Hexagonal Zn3HgTe4 from first principles

Zn3HgTe4 was built from CdSe (P63mc) by replacing Se by Te, then replacing 75% of the Cd by Zn in an ordered pattern, then replacing Cd by Hg.

We optimised the atoms and lattice with plane-wave PBEsol in our DFT code, keeping the symmetry. We then ran the hybrid HSE06@PBE (GPAW) and PBE (VASP) on the result. For comparison we relaxed it with the machine-learned potential MACE-MPA-0.

Computing times, on virtual CPUs of a shared Intel Xeon (Granite Rapids) server
Method | k-points | One run
PBEsol (our DFT code) | 4×4×4 | 3.8 min on 1 CPU
PBE (VASP) | 4×4×4 | not given
HSE06@PBE (GPAW) | 2×2×2 | not given
MACE-MPA-0 | n/a | under 1 s on 1 CPU
One run is the wall time to compute the 16-atom cell from scratch, at fixed geometry with those k-points, plus any analysis of its bands, orbitals and charges, which differs between methods.

Spin-orbit coupling is left out of the properties listed below, though the crystal holds Hg and Te.

Hexagonal, P63mc (No. 186), with a = 8.705 Å, c = 7.170 Å
Te 6c (0.1601, 0.3201, 0.367), 2b (2/3, 1/3, 0.397)
Zn 6c (0.3295, 0.1647, 0.500)
Hg 2b (2/3, 1/3, 0.007)

Zn has 4 Te at 2.63 to 2.65 Å; Hg has 4 Te at 2.80 Å.

At 0 K, PBEsol finds no imaginary vibration at the zone centre.

Property | Method and value
Band gap (eV) | PBEsol gives 0.66, HSE06@PBE gives 1.58, PBE gives 0.75
Formation energy (eV/atom) | PBEsol gives −0.326, MACE-MPA-0 gives −0.411
Volume per atom (Å³) | PBEsol gives 29.41, MACE-MPA-0 gives 31.48
Bulk modulus (GPa) | PBEsol gives 48, MACE-MPA-0 gives 43
Harmonic-mean electron mass (m_e) | PBEsol gives 0.056, PBE gives 0.062
Harmonic-mean hole mass (m_e) | PBEsol gives 0.15, PBE gives 0.17
Shear modulus (GPa) | PBEsol gives 21, MACE-MPA-0 gives 18
Highest TO phonon at Γ (cm⁻¹) | PBEsol gives 182, MACE-MPA-0 gives 164

In PBEsol the gap is direct; the valence edge is mainly Te p; the conduction edge is mainly Zn s, Te s and Hg s. The force field Stillinger-Weber disagrees on the highest TO phonon at Γ, giving 273 cm⁻¹.